Relaxed structures: SiC

Biaxial strain was applied to SiC in the (0001) plane. Positive strain is tensile. The atoms and the rest of the lattice relaxed, so that the only stress is the imposed one.

SiC (P3m1), -3% biaxial strain in the (0001) plane, relaxed in r2SCAN:
{"group": "P3m1", "cell": {"a": 2.986, "c": 53.168}, "sites": [["C", "1a", 0, 0, 0.0831], ["C", "1a", 0, 0, 0.2736], ["C", "1a", 0, 0, 0.3689], ["C", "1a", 0, 0, 0.5593], ["C", "1a", 0, 0, 0.6546], ["C", "1a", 0, 0, 0.7974], ["C", "1a", 0, 0, 0.9878], ["C", "1b", "1/3", "2/3", 0.1307], ["C", "1b", "1/3", "2/3", 0.226], ["C", "1b", "1/3", "2/3", 0.4165], ["C", "1b", "1/3", "2/3", 0.5118], ["C", "1b", "1/3", "2/3", 0.7022], ["C", "1b", "1/3", "2/3", 0.845], ["C", "1b", "1/3", "2/3", 0.9403], ["C", "1c", "2/3", "1/3", 0.0356], ["C", "1c", "2/3", "1/3", 0.1785], ["C", "1c", "2/3", "1/3", 0.3213], ["C", "1c", "2/3", "1/3", 0.4642], ["C", "1c", "2/3", "1/3", 0.6071], ["C", "1c", "2/3", "1/3", 0.7498], ["C", "1c", "2/3", "1/3", 0.8927], ["Si", "1a", 0, 0, 0.0478], ["Si", "1a", 0, 0, 0.2382], ["Si", "1a", 0, 0, 0.3335], ["Si", "1a", 0, 0, 0.524], ["Si", "1a", 0, 0, 0.6193], ["Si", "1a", 0, 0, 0.762], ["Si", "1a", 0, 0, 0.9525], ["Si", "1b", "1/3", "2/3", 0.0954], ["Si", "1b", "1/3", "2/3", 0.1907], ["Si", "1b", "1/3", "2/3", 0.3811], ["Si", "1b", "1/3", "2/3", 0.4764], ["Si", "1b", "1/3", "2/3", 0.6669], ["Si", "1b", "1/3", "2/3", 0.8096], ["Si", "1b", "1/3", "2/3", 0.9049], ["Si", "1c", "2/3", "1/3", 0.0001], ["Si", "1c", "2/3", "1/3", 0.143], ["Si", "1c", "2/3", "1/3", 0.2859], ["Si", "1c", "2/3", "1/3", 0.4288], ["Si", "1c", "2/3", "1/3", 0.5716], ["Si", "1c", "2/3", "1/3", 0.7145], ["Si", "1c", "2/3", "1/3", 0.8573]]}

SiC (P3m1), -3% biaxial strain in the (0001) plane, relaxed in PBEsol:
{"group": "P3m1", "cell": {"a": 2.987, "c": 53.227}, "sites": [["C", "1a", 0, 0, 0.0831], ["C", "1a", 0, 0, 0.2736], ["C", "1a", 0, 0, 0.3689], ["C", "1a", 0, 0, 0.5593], ["C", "1a", 0, 0, 0.6546], ["C", "1a", 0, 0, 0.7974], ["C", "1a", 0, 0, 0.9878], ["C", "1b", "1/3", "2/3", 0.1307], ["C", "1b", "1/3", "2/3", 0.226], ["C", "1b", "1/3", "2/3", 0.4164], ["C", "1b", "1/3", "2/3", 0.5117], ["C", "1b", "1/3", "2/3", 0.7022], ["C", "1b", "1/3", "2/3", 0.845], ["C", "1b", "1/3", "2/3", 0.9402], ["C", "1c", "2/3", "1/3", 0.0356], ["C", "1c", "2/3", "1/3", 0.1784], ["C", "1c", "2/3", "1/3", 0.3213], ["C", "1c", "2/3", "1/3", 0.4642], ["C", "1c", "2/3", "1/3", 0.607], ["C", "1c", "2/3", "1/3", 0.7498], ["C", "1c", "2/3", "1/3", 0.8927], ["Si", "1a", 0, 0, 0.0478], ["Si", "1a", 0, 0, 0.2383], ["Si", "1a", 0, 0, 0.3336], ["Si", "1a", 0, 0, 0.524], ["Si", "1a", 0, 0, 0.6193], ["Si", "1a", 0, 0, 0.7621], ["Si", "1a", 0, 0, 0.9525], ["Si", "1b", "1/3", "2/3", 0.0954], ["Si", "1b", "1/3", "2/3", 0.1907], ["Si", "1b", "1/3", "2/3", 0.3811], ["Si", "1b", "1/3", "2/3", 0.4764], ["Si", "1b", "1/3", "2/3", 0.6669], ["Si", "1b", "1/3", "2/3", 0.8097], ["Si", "1b", "1/3", "2/3", 0.9049], ["Si", "1c", "2/3", "1/3", 0.0002], ["Si", "1c", "2/3", "1/3", 0.143], ["Si", "1c", "2/3", "1/3", 0.2859], ["Si", "1c", "2/3", "1/3", 0.4288], ["Si", "1c", "2/3", "1/3", 0.5717], ["Si", "1c", "2/3", "1/3", 0.7145], ["Si", "1c", "2/3", "1/3", 0.8573]]}

SiC (P3m1), -3% biaxial strain in the (0001) plane, relaxed in r2SCAN+D3(BJ):
{"group": "P3m1", "cell": {"a": 2.977, "c": 52.995}, "sites": [["C", "1a", 0, 0, 0.0831], ["C", "1a", 0, 0, 0.2736], ["C", "1a", 0, 0, 0.3689], ["C", "1a", 0, 0, 0.5593], ["C", "1a", 0, 0, 0.6546], ["C", "1a", 0, 0, 0.7974], ["C", "1a", 0, 0, 0.9878], ["C", "1b", "1/3", "2/3", 0.1307], ["C", "1b", "1/3", "2/3", 0.226], ["C", "1b", "1/3", "2/3", 0.4165], ["C", "1b", "1/3", "2/3", 0.5118], ["C", "1b", "1/3", "2/3", 0.7022], ["C", "1b", "1/3", "2/3", 0.845], ["C", "1b", "1/3", "2/3", 0.9403], ["C", "1c", "2/3", "1/3", 0.0356], ["C", "1c", "2/3", "1/3", 0.1784], ["C", "1c", "2/3", "1/3", 0.3213], ["C", "1c", "2/3", "1/3", 0.4642], ["C", "1c", "2/3", "1/3", 0.6071], ["C", "1c", "2/3", "1/3", 0.7498], ["C", "1c", "2/3", "1/3", 0.8927], ["Si", "1a", 0, 0, 0.0478], ["Si", "1a", 0, 0, 0.2383], ["Si", "1a", 0, 0, 0.3335], ["Si", "1a", 0, 0, 0.524], ["Si", "1a", 0, 0, 0.6193], ["Si", "1a", 0, 0, 0.762], ["Si", "1a", 0, 0, 0.9525], ["Si", "1b", "1/3", "2/3", 0.0954], ["Si", "1b", "1/3", "2/3", 0.1907], ["Si", "1b", "1/3", "2/3", 0.3811], ["Si", "1b", "1/3", "2/3", 0.4764], ["Si", "1b", "1/3", "2/3", 0.6669], ["Si", "1b", "1/3", "2/3", 0.8096], ["Si", "1b", "1/3", "2/3", 0.9049], ["Si", "1c", "2/3", "1/3", 0.0001], ["Si", "1c", "2/3", "1/3", 0.143], ["Si", "1c", "2/3", "1/3", 0.2859], ["Si", "1c", "2/3", "1/3", 0.4288], ["Si", "1c", "2/3", "1/3", 0.5716], ["Si", "1c", "2/3", "1/3", 0.7145], ["Si", "1c", "2/3", "1/3", 0.8573]]}

SiC (P3m1), +1.5% biaxial strain in the (0001) plane, relaxed in PBEsol:
{"group": "P3m1", "cell": {"a": 3.125, "c": 52.697}, "sites": [["C", "1a", 0, 0, 0.0834], ["C", "1a", 0, 0, 0.2738], ["C", "1a", 0, 0, 0.3692], ["C", "1a", 0, 0, 0.5596], ["C", "1a", 0, 0, 0.6549], ["C", "1a", 0, 0, 0.7977], ["C", "1a", 0, 0, 0.9881], ["C", "1b", "1/3", "2/3", 0.131], ["C", "1b", "1/3", "2/3", 0.2263], ["C", "1b", "1/3", "2/3", 0.4167], ["C", "1b", "1/3", "2/3", 0.512], ["C", "1b", "1/3", "2/3", 0.7025], ["C", "1b", "1/3", "2/3", 0.8452], ["C", "1b", "1/3", "2/3", 0.9405], ["C", "1c", "2/3", "1/3", 0.0359], ["C", "1c", "2/3", "1/3", 0.1787], ["C", "1c", "2/3", "1/3", 0.3216], ["C", "1c", "2/3", "1/3", 0.4645], ["C", "1c", "2/3", "1/3", 0.6074], ["C", "1c", "2/3", "1/3", 0.7501], ["C", "1c", "2/3", "1/3", 0.893], ["Si", "1a", 0, 0, 0.0475], ["Si", "1a", 0, 0, 0.238], ["Si", "1a", 0, 0, 0.3333], ["Si", "1a", 0, 0, 0.5237], ["Si", "1a", 0, 0, 0.619], ["Si", "1a", 0, 0, 0.7618], ["Si", "1a", 0, 0, 0.9522], ["Si", "1b", "1/3", "2/3", 0.0951], ["Si", "1b", "1/3", "2/3", 0.1904], ["Si", "1b", "1/3", "2/3", 0.3808], ["Si", "1b", "1/3", "2/3", 0.4761], ["Si", "1b", "1/3", "2/3", 0.6666], ["Si", "1b", "1/3", "2/3", 0.8093], ["Si", "1b", "1/3", "2/3", 0.9046], ["Si", "1c", "2/3", "1/3", 0.1428], ["Si", "1c", "2/3", "1/3", 0.2856], ["Si", "1c", "2/3", "1/3", 0.4285], ["Si", "1c", "2/3", "1/3", 0.5714], ["Si", "1c", "2/3", "1/3", 0.7142], ["Si", "1c", "2/3", "1/3", 0.857], ["Si", "1c", "2/3", "1/3", 0.9999]]}

SiC (P3m1), +1.5% biaxial strain in the (0001) plane, relaxed in r2SCAN+D3(BJ):
{"group": "P3m1", "cell": {"a": 3.115, "c": 52.552}, "sites": [["C", "1a", 0, 0, 0.0834], ["C", "1a", 0, 0, 0.2738], ["C", "1a", 0, 0, 0.3691], ["C", "1a", 0, 0, 0.5596], ["C", "1a", 0, 0, 0.6549], ["C", "1a", 0, 0, 0.7976], ["C", "1a", 0, 0, 0.9881], ["C", "1b", "1/3", "2/3", 0.131], ["C", "1b", "1/3", "2/3", 0.2263], ["C", "1b", "1/3", "2/3", 0.4167], ["C", "1b", "1/3", "2/3", 0.512], ["C", "1b", "1/3", "2/3", 0.7025], ["C", "1b", "1/3", "2/3", 0.8452], ["C", "1b", "1/3", "2/3", 0.9405], ["C", "1c", "2/3", "1/3", 0.0359], ["C", "1c", "2/3", "1/3", 0.1787], ["C", "1c", "2/3", "1/3", 0.3216], ["C", "1c", "2/3", "1/3", 0.4645], ["C", "1c", "2/3", "1/3", 0.6074], ["C", "1c", "2/3", "1/3", 0.7501], ["C", "1c", "2/3", "1/3", 0.893], ["Si", "1a", 0, 0, 0.0475], ["Si", "1a", 0, 0, 0.238], ["Si", "1a", 0, 0, 0.3333], ["Si", "1a", 0, 0, 0.5237], ["Si", "1a", 0, 0, 0.619], ["Si", "1a", 0, 0, 0.7618], ["Si", "1a", 0, 0, 0.9522], ["Si", "1b", "1/3", "2/3", 0.0951], ["Si", "1b", "1/3", "2/3", 0.1904], ["Si", "1b", "1/3", "2/3", 0.3809], ["Si", "1b", "1/3", "2/3", 0.4762], ["Si", "1b", "1/3", "2/3", 0.6666], ["Si", "1b", "1/3", "2/3", 0.8093], ["Si", "1b", "1/3", "2/3", 0.9047], ["Si", "1c", "2/3", "1/3", 0.1428], ["Si", "1c", "2/3", "1/3", 0.2856], ["Si", "1c", "2/3", "1/3", 0.4285], ["Si", "1c", "2/3", "1/3", 0.5714], ["Si", "1c", "2/3", "1/3", 0.7142], ["Si", "1c", "2/3", "1/3", 0.857], ["Si", "1c", "2/3", "1/3", 0.9999]]}

SiC (P3m1), +3% biaxial strain in the (0001) plane, relaxed in PBEsol:
{"group": "P3m1", "cell": {"a": 3.172, "c": 52.543}, "sites": [["C", "1a", 0, 0, 0.0835], ["C", "1a", 0, 0, 0.2739], ["C", "1a", 0, 0, 0.3692], ["C", "1a", 0, 0, 0.5597], ["C", "1a", 0, 0, 0.655], ["C", "1a", 0, 0, 0.7977], ["C", "1a", 0, 0, 0.9882], ["C", "1b", "1/3", "2/3", 0.131], ["C", "1b", "1/3", "2/3", 0.2263], ["C", "1b", "1/3", "2/3", 0.4168], ["C", "1b", "1/3", "2/3", 0.5121], ["C", "1b", "1/3", "2/3", 0.7026], ["C", "1b", "1/3", "2/3", 0.8453], ["C", "1b", "1/3", "2/3", 0.9406], ["C", "1c", "2/3", "1/3", 0.036], ["C", "1c", "2/3", "1/3", 0.1788], ["C", "1c", "2/3", "1/3", 0.3217], ["C", "1c", "2/3", "1/3", 0.4646], ["C", "1c", "2/3", "1/3", 0.6075], ["C", "1c", "2/3", "1/3", 0.7501], ["C", "1c", "2/3", "1/3", 0.8931], ["Si", "1a", 0, 0, 0.0474], ["Si", "1a", 0, 0, 0.2379], ["Si", "1a", 0, 0, 0.3332], ["Si", "1a", 0, 0, 0.5236], ["Si", "1a", 0, 0, 0.619], ["Si", "1a", 0, 0, 0.7617], ["Si", "1a", 0, 0, 0.9521], ["Si", "1b", "1/3", "2/3", 0.095], ["Si", "1b", "1/3", "2/3", 0.1903], ["Si", "1b", "1/3", "2/3", 0.3808], ["Si", "1b", "1/3", "2/3", 0.4761], ["Si", "1b", "1/3", "2/3", 0.6665], ["Si", "1b", "1/3", "2/3", 0.8093], ["Si", "1b", "1/3", "2/3", 0.9046], ["Si", "1c", "2/3", "1/3", 0.1427], ["Si", "1c", "2/3", "1/3", 0.2856], ["Si", "1c", "2/3", "1/3", 0.4284], ["Si", "1c", "2/3", "1/3", 0.5713], ["Si", "1c", "2/3", "1/3", 0.7141], ["Si", "1c", "2/3", "1/3", 0.8569], ["Si", "1c", "2/3", "1/3", 0.9998]]}

SiC (P3m1), +3% biaxial strain in the (0001) plane, relaxed in r2SCAN+D3(BJ):
{"group": "P3m1", "cell": {"a": 3.161, "c": 52.424}, "sites": [["C", "1a", 0, 0, 0.0834], ["C", "1a", 0, 0, 0.2739], ["C", "1a", 0, 0, 0.3692], ["C", "1a", 0, 0, 0.5596], ["C", "1a", 0, 0, 0.655], ["C", "1a", 0, 0, 0.7977], ["C", "1a", 0, 0, 0.9881], ["C", "1b", "1/3", "2/3", 0.131], ["C", "1b", "1/3", "2/3", 0.2263], ["C", "1b", "1/3", "2/3", 0.4168], ["C", "1b", "1/3", "2/3", 0.5121], ["C", "1b", "1/3", "2/3", 0.7025], ["C", "1b", "1/3", "2/3", 0.8452], ["C", "1b", "1/3", "2/3", 0.9406], ["C", "1c", "2/3", "1/3", 0.0359], ["C", "1c", "2/3", "1/3", 0.1788], ["C", "1c", "2/3", "1/3", 0.3217], ["C", "1c", "2/3", "1/3", 0.4646], ["C", "1c", "2/3", "1/3", 0.6075], ["C", "1c", "2/3", "1/3", 0.7501], ["C", "1c", "2/3", "1/3", 0.893], ["Si", "1a", 0, 0, 0.0475], ["Si", "1a", 0, 0, 0.2379], ["Si", "1a", 0, 0, 0.3332], ["Si", "1a", 0, 0, 0.5237], ["Si", "1a", 0, 0, 0.619], ["Si", "1a", 0, 0, 0.7617], ["Si", "1a", 0, 0, 0.9522], ["Si", "1b", "1/3", "2/3", 0.095], ["Si", "1b", "1/3", "2/3", 0.1903], ["Si", "1b", "1/3", "2/3", 0.3808], ["Si", "1b", "1/3", "2/3", 0.4761], ["Si", "1b", "1/3", "2/3", 0.6666], ["Si", "1b", "1/3", "2/3", 0.8093], ["Si", "1b", "1/3", "2/3", 0.9046], ["Si", "1c", "2/3", "1/3", 0.1427], ["Si", "1c", "2/3", "1/3", 0.2856], ["Si", "1c", "2/3", "1/3", 0.4285], ["Si", "1c", "2/3", "1/3", 0.5714], ["Si", "1c", "2/3", "1/3", 0.7141], ["Si", "1c", "2/3", "1/3", 0.8569], ["Si", "1c", "2/3", "1/3", 0.9998]]}

SiC (P3m1), +3% biaxial strain in the (0001) plane, other dimensions held, relaxed in PBEsol:
{"group": "P3m1", "cell": {"a": 3.172, "c": 52.862}, "sites": [["C", "1a", 0, 0, 0.0834], ["C", "1a", 0, 0, 0.2739], ["C", "1a", 0, 0, 0.3692], ["C", "1a", 0, 0, 0.5596], ["C", "1a", 0, 0, 0.6549], ["C", "1a", 0, 0, 0.7977], ["C", "1a", 0, 0, 0.9881], ["C", "1b", "1/3", "2/3", 0.131], ["C", "1b", "1/3", "2/3", 0.2263], ["C", "1b", "1/3", "2/3", 0.4168], ["C", "1b", "1/3", "2/3", 0.5121], ["C", "1b", "1/3", "2/3", 0.7025], ["C", "1b", "1/3", "2/3", 0.8452], ["C", "1b", "1/3", "2/3", 0.9406], ["C", "1c", "2/3", "1/3", 0.0359], ["C", "1c", "2/3", "1/3", 0.1788], ["C", "1c", "2/3", "1/3", 0.3217], ["C", "1c", "2/3", "1/3", 0.4646], ["C", "1c", "2/3", "1/3", 0.6074], ["C", "1c", "2/3", "1/3", 0.7501], ["C", "1c", "2/3", "1/3", 0.893], ["Si", "1a", 0, 0, 0.0475], ["Si", "1a", 0, 0, 0.2379], ["Si", "1a", 0, 0, 0.3332], ["Si", "1a", 0, 0, 0.5237], ["Si", "1a", 0, 0, 0.619], ["Si", "1a", 0, 0, 0.7617], ["Si", "1a", 0, 0, 0.9522], ["Si", "1b", "1/3", "2/3", 0.095], ["Si", "1b", "1/3", "2/3", 0.1904], ["Si", "1b", "1/3", "2/3", 0.3808], ["Si", "1b", "1/3", "2/3", 0.4761], ["Si", "1b", "1/3", "2/3", 0.6666], ["Si", "1b", "1/3", "2/3", 0.8093], ["Si", "1b", "1/3", "2/3", 0.9046], ["Si", "1c", "2/3", "1/3", 0.1427], ["Si", "1c", "2/3", "1/3", 0.2856], ["Si", "1c", "2/3", "1/3", 0.4285], ["Si", "1c", "2/3", "1/3", 0.5714], ["Si", "1c", "2/3", "1/3", 0.7141], ["Si", "1c", "2/3", "1/3", 0.857], ["Si", "1c", "2/3", "1/3", 0.9998]]}

SiC (P3m1), +3% biaxial strain in the (0001) plane, other dimensions held, relaxed in r2SCAN+D3(BJ):
{"group": "P3m1", "cell": {"a": 3.161, "c": 52.69}, "sites": [["C", "1a", 0, 0, 0.0834], ["C", "1a", 0, 0, 0.2739], ["C", "1a", 0, 0, 0.3692], ["C", "1a", 0, 0, 0.5596], ["C", "1a", 0, 0, 0.6549], ["C", "1a", 0, 0, 0.7977], ["C", "1a", 0, 0, 0.9881], ["C", "1b", "1/3", "2/3", 0.131], ["C", "1b", "1/3", "2/3", 0.2263], ["C", "1b", "1/3", "2/3", 0.4167], ["C", "1b", "1/3", "2/3", 0.5121], ["C", "1b", "1/3", "2/3", 0.7025], ["C", "1b", "1/3", "2/3", 0.8452], ["C", "1b", "1/3", "2/3", 0.9405], ["C", "1c", "2/3", "1/3", 0.0359], ["C", "1c", "2/3", "1/3", 0.1788], ["C", "1c", "2/3", "1/3", 0.3217], ["C", "1c", "2/3", "1/3", 0.4645], ["C", "1c", "2/3", "1/3", 0.6074], ["C", "1c", "2/3", "1/3", 0.7501], ["C", "1c", "2/3", "1/3", 0.893], ["Si", "1a", 0, 0, 0.0475], ["Si", "1a", 0, 0, 0.2379], ["Si", "1a", 0, 0, 0.3333], ["Si", "1a", 0, 0, 0.5237], ["Si", "1a", 0, 0, 0.619], ["Si", "1a", 0, 0, 0.7617], ["Si", "1a", 0, 0, 0.9522], ["Si", "1b", "1/3", "2/3", 0.0951], ["Si", "1b", "1/3", "2/3", 0.1904], ["Si", "1b", "1/3", "2/3", 0.3808], ["Si", "1b", "1/3", "2/3", 0.4761], ["Si", "1b", "1/3", "2/3", 0.6666], ["Si", "1b", "1/3", "2/3", 0.8093], ["Si", "1b", "1/3", "2/3", 0.9046], ["Si", "1c", "2/3", "1/3", 0.1427], ["Si", "1c", "2/3", "1/3", 0.2856], ["Si", "1c", "2/3", "1/3", 0.4285], ["Si", "1c", "2/3", "1/3", 0.5714], ["Si", "1c", "2/3", "1/3", 0.7142], ["Si", "1c", "2/3", "1/3", 0.857], ["Si", "1c", "2/3", "1/3", 0.9999]]}
